Relaxed structures: MgZrGa2

One point defect at a time was put into MgZrGa2: Zr-on-Mg antisite; Ga vacancy. The perfect cell has 32 atoms. Its lattice was held, and the atoms relaxed.

MgZrGa2 (P4/mmm), relaxed in PBEsol:
{"group": "P4/mmm", "cell": {"a": 4.197, "c": 3.972}, "sites": [["Ga", "2e", 0, 0.5, 0.5], ["Mg", "1a", 0, 0, 0], ["Zr", "1c", 0.5, 0.5, 0]]}

MgZrGa2 (P4/mmm), relaxed in r2SCAN+D3(BJ)-ATM:
{"group": "P4/mmm", "cell": {"a": 4.202, "c": 3.986}, "sites": [["Ga", "2e", 0, 0.5, 0.5], ["Mg", "1a", 0, 0, 0], ["Zr", "1c", 0.5, 0.5, 0]]}

A neutral Zr-on-Mg antisite in MgZrGa2 (P4/mmm), 32-atom cell, relaxed in r2SCAN:
{"group": "I4/mmm", "cell": {"a": 8.443, "c": 16.002}, "sites": [["Ga", "16n", 0, 0.2501, 0.1253], ["Ga", "16n", 0, 0.2517, 0.3744], ["Mg", "2b", 0, 0, 0.5], ["Mg", "4c", 0, 0.5, 0], ["Mg", "4d", 0, 0.5, 0.25], ["Mg", "4e", 0, 0, 0.2479], ["Zr", "2a", 0, 0, 0], ["Zr", "8f", 0.25, 0.25, 0.25], ["Zr", "8h", 0.2465, 0.2465, 0.5]]}

A neutral Zr-on-Mg antisite in MgZrGa2 (P4/mmm), 32-atom cell, relaxed in PBEsol:
{"group": "I4/mmm", "cell": {"a": 8.394, "c": 15.886}, "sites": [["Ga", "16n", 0, 0.2489, 0.1253], ["Ga", "16n", 0, 0.2518, 0.3745], ["Mg", "2b", 0, 0, 0.5], ["Mg", "4c", 0, 0.5, 0], ["Mg", "4d", 0, 0.5, 0.25], ["Mg", "4e", 0, 0, 0.2487], ["Zr", "2a", 0, 0, 0], ["Zr", "8f", 0.25, 0.25, 0.25], ["Zr", "8h", 0.2469, 0.2469, 0.5]]}

A neutral Zr-on-Mg antisite in MgZrGa2 (P4/mmm), 32-atom cell, relaxed in r2SCAN+D3(BJ)-ATM:
{"group": "I4/mmm", "cell": {"a": 8.403, "c": 15.946}, "sites": [["Ga", "16n", 0, 0.2505, 0.1253], ["Ga", "16n", 0, 0.2516, 0.3744], ["Mg", "2b", 0, 0, 0.5], ["Mg", "4c", 0, 0.5, 0], ["Mg", "4d", 0, 0.5, 0.25], ["Mg", "4e", 0, 0, 0.2478], ["Zr", "2a", 0, 0, 0], ["Zr", "8f", 0.25, 0.25, 0.25], ["Zr", "8h", 0.2465, 0.2465, 0.5]]}

A neutral Ga vacancy in MgZrGa2 (P4/mmm), 32-atom cell, relaxed in r2SCAN:
{"group": "Immm", "cell": {"a": 8.443, "b": 8.443, "c": 16.002}, "sites": [["Ga", "2b", 0, 0.5, 0.5], ["Ga", "2c", 0, 0, 0.5], ["Ga", "2d", 0, 0.5, 0], ["Ga", "4i", 0, 0, 0.2448], ["Ga", "4j", 0, 0.5, 0.2519], ["Ga", "8k", 0.25, 0.25, 0.25], ["Ga", "8n", 0.2442, 0.25, 0], ["Mg", "8m", 0.2417, 0, 0.1185], ["Mg", "8m", 0.246, 0, 0.3741], ["Zr", "8l", 0, 0.2525, 0.3747], ["Zr", "8l", 0, 0.261, 0.1263]]}

A neutral Ga vacancy in MgZrGa2 (P4/mmm), 32-atom cell, relaxed in PBEsol:
{"group": "Immm", "cell": {"a": 8.394, "b": 8.394, "c": 15.886}, "sites": [["Ga", "2b", 0, 0.5, 0.5], ["Ga", "2c", 0, 0, 0.5], ["Ga", "2d", 0, 0.5, 0], ["Ga", "4i", 0, 0, 0.2453], ["Ga", "4j", 0, 0.5, 0.2522], ["Ga", "8k", 0.25, 0.25, 0.25], ["Ga", "8n", 0.2441, 0.2509, 0], ["Mg", "8m", 0.2403, 0, 0.1179], ["Mg", "8m", 0.2461, 0, 0.3739], ["Zr", "8l", 0, 0.2526, 0.3749], ["Zr", "8l", 0, 0.2611, 0.1266]]}

A neutral Ga vacancy in MgZrGa2 (P4/mmm), 32-atom cell, relaxed in r2SCAN+D3(BJ)-ATM:
{"group": "Immm", "cell": {"a": 8.403, "b": 8.403, "c": 15.946}, "sites": [["Ga", "2b", 0, 0.5, 0.5], ["Ga", "2c", 0, 0, 0.5], ["Ga", "2d", 0, 0.5, 0], ["Ga", "4i", 0, 0, 0.2449], ["Ga", "4j", 0, 0.5, 0.2519], ["Ga", "8k", 0.25, 0.25, 0.25], ["Ga", "8n", 0.2443, 0.2499, 0], ["Mg", "8m", 0.2417, 0, 0.1184], ["Mg", "8m", 0.2461, 0, 0.3741], ["Zr", "8l", 0, 0.2524, 0.3747], ["Zr", "8l", 0, 0.2606, 0.1262]]}
